Relaxed structures: HfPtSi2

Films of HfPtSi2 with (010) faces were cut to different thicknesses. Each has the bulk's composition, and bare surfaces. Indices refer to the conventional cell of the ordered crystal (Pmc21). The in-plane lattice was held at the bulk's, and all atoms relaxed.

The (010) surface of HfPtSi2 (Pmc21), 6.8 Å film, relaxed in PBE (GPAW):
8
Lattice="6.1617 0 0 0 3.1669 0 0 0 19.0202" pbc="T T F"
Hf 6.128 1.583 6.598
Si 4.205 0 7.594
Si 1.986 1.583 8.262
Pt 0.004 0 9.193
Pt 3.085 0 9.828
Si 5.067 1.583 10.759
Si 1.124 0 11.426
Hf 3.047 1.583 12.423

The (010) surface of HfPtSi2 (Pmc21), 13.6 Å film, relaxed in PBE (GPAW):
16
Lattice="6.1617 0 0 0 3.1669 0 0 0 25.8172" pbc="T T F"
Hf 6.126 1.583 6.566
Si 4.174 0 7.561
Si 2.034 1.583 8.237
Pt 0.02 0 9.116
Pt 3.117 0 9.918
Si 5.061 1.583 10.684
Si 1.06 0 11.35
Hf 3.055 1.583 12.496
Hf 6.136 1.583 13.322
Si 4.14 0 14.467
Si 1.98 1.583 15.133
Pt 0.036 0 15.899
Pt 3.101 0 16.701
Si 5.115 1.583 17.58
Si 1.093 0 18.256
Hf 3.045 1.583 19.251

The (010) surface of HfPtSi2 (Pmc21), 20.4 Å film, relaxed in PBE (GPAW):
24
Lattice="6.1617 0 0 0 3.1669 0 0 0 32.6142" pbc="T T F"
Hf 6.128 1.583 6.548
Si 4.173 0 7.538
Si 2.039 1.583 8.219
Pt 0.022 0 9.093
Pt 3.12 0 9.899
Si 5.064 1.583 10.662
Si 1.066 0 11.328
Hf 3.061 1.583 12.48
Hf 6.132 1.583 13.286
Si 4.12 0 14.458
Si 2.006 1.583 15.118
Pt 0.041 0 15.843
Pt 3.122 0 16.772
Si 5.087 1.583 17.496
Si 1.04 0 18.157
Hf 3.051 1.583 19.328
Hf 6.141 1.583 20.134
Si 4.146 0 21.286
Si 1.983 1.583 21.952
Pt 0.039 0 22.715
Pt 3.103 0 23.521
Si 5.12 1.583 24.395
Si 1.092 0 25.076
Hf 3.047 1.583 26.066
